Relaxed structures: Ca2Ag

In Ca2Ag, one Ag atom in 9 was replaced by Li, Mg or Au. All runs used one cell of 27 atoms, in which the atoms and the lattice relaxed.

Ca2Ag (I4/mmm), relaxed in r2SCAN+SOC:
{"group": "I4/mmm", "cell": {"a": 3.712, "c": 13.394}, "sites": [["Ag", "2a", 0, 0, 0], ["Ca", "4e", 0, 0, 0.3649]]}

Ca2Ag (I4/mmm), relaxed in HSE06:
{"group": "I4/mmm", "cell": {"a": 3.781, "c": 13.445}, "sites": [["Ag", "2a", 0, 0, 0], ["Ca", "4e", 0, 0, 0.3631]]}

Ca2Ag (I4/mmm), relaxed in HISS:
{"group": "I4/mmm", "cell": {"a": 3.805, "c": 13.506}, "sites": [["Ag", "2a", 0, 0, 0], ["Ca", "4e", 0, 0, 0.3633]]}

Li substituting for Ag in Ca2Ag (I4/mmm), 1 in 9, relaxed in r2SCAN:
{"group": "I4/mmm", "cell": {"a": 11.194, "c": 13.426}, "sites": [["Ag", "8h", 0.1644, 0.1644, 0.5], ["Ag", "8i", 0, 0.3247, 0], ["Ca", "4e", 0, 0, 0.363], ["Ca", "16m", 0.171, 0.171, 0.1382], ["Ca", "16n", 0, 0.335, 0.3663], ["Li", "2a", 0, 0, 0]]}

Li substituting for Ag in Ca2Ag (I4/mmm), 1 in 9, relaxed in PBEsol:
{"group": "I4/mmm", "cell": {"a": 11.047, "c": 13.176}, "sites": [["Ag", "8h", 0.1648, 0.1648, 0.5], ["Ag", "8i", 0, 0.3248, 0], ["Ca", "4e", 0, 0, 0.3626], ["Ca", "16m", 0.1708, 0.1708, 0.1388], ["Ca", "16n", 0, 0.3351, 0.3658], ["Li", "2a", 0, 0, 0]]}

Li substituting for Ag in Ca2Ag (I4/mmm), 1 in 9, relaxed in r2SCAN+SOC:
{"group": "I4/mmm", "cell": {"a": 11.194, "c": 13.42}, "sites": [["Ag", "8h", 0.1644, 0.1644, 0.5], ["Ag", "8i", 0, 0.3246, 0], ["Ca", "4e", 0, 0, 0.3631], ["Ca", "16m", 0.171, 0.171, 0.138], ["Ca", "16n", 0, 0.335, 0.3665], ["Li", "2a", 0, 0, 0]]}

Li substituting for Ag in Ca2Ag (I4/mmm), 1 in 9, relaxed in HSE06:
{"group": "I4/mmm", "cell": {"a": 11.385, "c": 13.49}, "sites": [["Ag", "8h", 0.1648, 0.1648, 0.5], ["Ag", "8i", 0, 0.3246, 0], ["Ca", "4e", 0, 0, 0.3614], ["Ca", "16m", 0.1702, 0.1702, 0.1397], ["Ca", "16n", 0, 0.335, 0.3644], ["Li", "2a", 0, 0, 0]]}

Mg substituting for Ag in Ca2Ag (I4/mmm), 1 in 9, relaxed in r2SCAN:
{"group": "I4/mmm", "cell": {"a": 11.231, "c": 13.39}, "sites": [["Ag", "8h", 0.1637, 0.1637, 0.5], ["Ag", "8i", 0, 0.3208, 0], ["Ca", "4e", 0, 0, 0.3622], ["Ca", "16m", 0.1717, 0.1717, 0.139], ["Ca", "16n", 0, 0.3358, 0.367], ["Mg", "2a", 0, 0, 0]]}

Mg substituting for Ag in Ca2Ag (I4/mmm), 1 in 9, relaxed in PBEsol:
{"group": "I4/mmm", "cell": {"a": 11.083, "c": 13.146}, "sites": [["Ag", "8h", 0.164, 0.164, 0.5], ["Ag", "8i", 0, 0.3218, 0], ["Ca", "4e", 0, 0, 0.3617], ["Ca", "16m", 0.1717, 0.1717, 0.1397], ["Ca", "16n", 0, 0.3356, 0.3663], ["Mg", "2a", 0, 0, 0]]}

Mg substituting for Ag in Ca2Ag (I4/mmm), 1 in 9, relaxed in r2SCAN+SOC:
{"group": "I4/mmm", "cell": {"a": 11.228, "c": 13.391}, "sites": [["Ag", "8h", 0.1638, 0.1638, 0.5], ["Ag", "8i", 0, 0.3207, 0], ["Ca", "4e", 0, 0, 0.3624], ["Ca", "16m", 0.1717, 0.1717, 0.1389], ["Ca", "16n", 0, 0.3358, 0.3671], ["Mg", "2a", 0, 0, 0]]}

Mg substituting for Ag in Ca2Ag (I4/mmm), 1 in 9, relaxed in HSE06:
{"group": "I4/mmm", "cell": {"a": 11.418, "c": 13.447}, "sites": [["Ag", "8h", 0.1643, 0.1643, 0.5], ["Ag", "8i", 0, 0.3216, 0], ["Ca", "4e", 0, 0, 0.3607], ["Ca", "16m", 0.1708, 0.1708, 0.1403], ["Ca", "16n", 0, 0.3357, 0.365], ["Mg", "2a", 0, 0, 0]]}

Au substituting for Ag in Ca2Ag (I4/mmm), 1 in 9, relaxed in r2SCAN:
{"group": "I4/mmm", "cell": {"a": 11.111, "c": 13.388}, "sites": [["Ag", "8h", 0.1675, 0.1675, 0.5], ["Ag", "8i", 0, 0.3388, 0], ["Au", "2a", 0, 0, 0], ["Ca", "4e", 0, 0, 0.3654], ["Ca", "16m", 0.1643, 0.1643, 0.1331], ["Ca", "16n", 0, 0.3323, 0.3639]]}

Au substituting for Ag in Ca2Ag (I4/mmm), 1 in 9, relaxed in PBEsol:
{"group": "I4/mmm", "cell": {"a": 10.982, "c": 13.127}, "sites": [["Ag", "8h", 0.1674, 0.1674, 0.5], ["Ag", "8i", 0, 0.3384, 0], ["Au", "2a", 0, 0, 0], ["Ca", "4e", 0, 0, 0.3647], ["Ca", "16m", 0.1645, 0.1645, 0.1338], ["Ca", "16n", 0, 0.3323, 0.3634]]}

Au substituting for Ag in Ca2Ag (I4/mmm), 1 in 9, relaxed in r2SCAN+SOC:
{"group": "I4/mmm", "cell": {"a": 11.108, "c": 13.379}, "sites": [["Ag", "8h", 0.1678, 0.1678, 0.5], ["Ag", "8i", 0, 0.3387, 0], ["Au", "2a", 0, 0, 0], ["Ca", "4e", 0, 0, 0.3658], ["Ca", "16m", 0.1638, 0.1638, 0.1326], ["Ca", "16n", 0, 0.3322, 0.364]]}

Au substituting for Ag in Ca2Ag (I4/mmm), 1 in 9, relaxed in HSE06:
{"group": "I4/mmm", "cell": {"a": 11.31, "c": 13.437}, "sites": [["Ag", "8h", 0.1679, 0.1679, 0.5], ["Ag", "8i", 0, 0.3393, 0], ["Au", "2a", 0, 0, 0], ["Ca", "4e", 0, 0, 0.3638], ["Ca", "16m", 0.1639, 0.1639, 0.1346], ["Ca", "16n", 0, 0.3322, 0.3622]]}

Au substituting for Ag in Ca2Ag (I4/mmm), 1 in 9, relaxed in HISS:
{"group": "I4/mmm", "cell": {"a": 11.383, "c": 13.491}, "sites": [["Ag", "8h", 0.1681, 0.1681, 0.5], ["Ag", "8i", 0, 0.3397, 0], ["Au", "2a", 0, 0, 0], ["Ca", "4e", 0, 0, 0.3641], ["Ca", "16m", 0.1638, 0.1638, 0.1343], ["Ca", "16n", 0, 0.3322, 0.3624]]}
